Trigonal Ba6Pd5O15 from first principles

This crystal was modelled from Ba6Ni5O15 (R32) by replacing Ni by Pd.

Structure relaxed by r2SCAN in our DFT code. Also run on that structure: the hybrid HSE06 (VASP). Relaxed separately: PBEsol (our DFT code) and the machine-learned potential PET-OMat-S.

Computing times, on virtual CPUs of a shared AMD EPYC server
Method | k-points | One run
r2SCAN (our DFT code) | 3×3×3 | 82 s on 1 CPU
r2SCAN (GPAW) | 3×3×3 | not given
PBEsol (our DFT code) | 3×3×3 | 66 s on 1 CPU
r2SCAN (our DFT code, second run) | 3×3×3 | 55 s on 1 CPU
HSE06 (VASP) | 2×2×2 | not given
HSE12s (VASP) | 2×2×2 | not given
PET-OMat-S | n/a | under 1 s on 1 CPU
PBEsol+DMFT (w2dynamics) | 6×6×6 | not given
One run is the wall time to compute the 26-atom cell from scratch, at fixed geometry with those k-points, plus any analysis of its bands, orbitals and charges, which differs between methods. DMFT's k-points and times are for primitive cells, which can have fewer atoms, and one run covers its bands and all the iterations of its loop.

A machine-learned potential finds that this structure, once disturbed, distorts and gains at least 53 meV per atom. A review of the runs doubts the band gap from r2SCAN (our DFT code), PBEsol (our DFT code), r2SCAN (our DFT code, second run), HSE06 (our DFT code), HSE06 (VASP) and HSE12s (VASP), as a missing or small moment may come from starting with too little spin, or none.

Method | Band gap (eV) | Formation energy (eV/atom) | Volume per atom (Å³) | Highest TO phonon at Γ (cm⁻¹)
r2SCAN | 0.00 | −1.735 | 15.31 | n/a
HSE06 | 1.27 | n/a | n/a | n/a
PBEsol | 0.00 | −1.634 | 14.92 | 607
PET-OMat-S | n/a | n/a | 15.95 | 565

It has no band gap in r2SCAN. The hybrid HSE12s in the program VASP disagrees on the band gap, giving 1.61 eV. The hybrid HSE12s in our DFT code has no result, as its electronic state failed the program's own checks. The hybrid HSE06 in our DFT code has no result, as its electronic state failed the program's own checks. Dynamical mean-field theory (PBEsol+DMFT in w2dynamics; U = 5.2 eV and J = 0.7 eV on Pd d; a static U of 8 eV on O p) describes the paramagnet at 600 K. Such results depend on U and J, and a gap is typically 0.6 eV off. The paramagnet is an insulator, whose states are 66% Pd d just below the gap and 20% just above. It has a gap of about 1.6 eV and unscreened d moments of up to 1.7 μB. These are doubtful, since the loop parted the Pd sites' d counts by 0.4 electrons, which may be an artefact of its fixed density.

At 0 K, PBEsol finds it unstable, with imaginary vibration at the zone centre (down to 240i cm⁻¹).

data_Ba6Pd5O15
_symmetry_space_group_name_H-M 'R32'
_symmetry_Int_Tables_number 155
_cell_length_a 9.974
_cell_length_b 9.974
_cell_length_c 13.866
_cell_angle_alpha 90
_cell_angle_beta 90
_cell_angle_gamma 120
loop_
_atom_site_label
_atom_site_fract_x
_atom_site_fract_y
_atom_site_fract_z
O1 0 0.8477 0.5
O2 0.1577 0.0052 0.3118
O3 0.1532 0.1577 0.125
Pd1 0 0 0
Pd2 0 0 0.2108
Pd3 0 0 0.4046
Ba1 0 0.6537 0
Ba2 0 0.3374 0.5

Ba has 8 O at 2.57 to 2.94 Å; Pd has 6 O at 1.95 to 2.33 Å.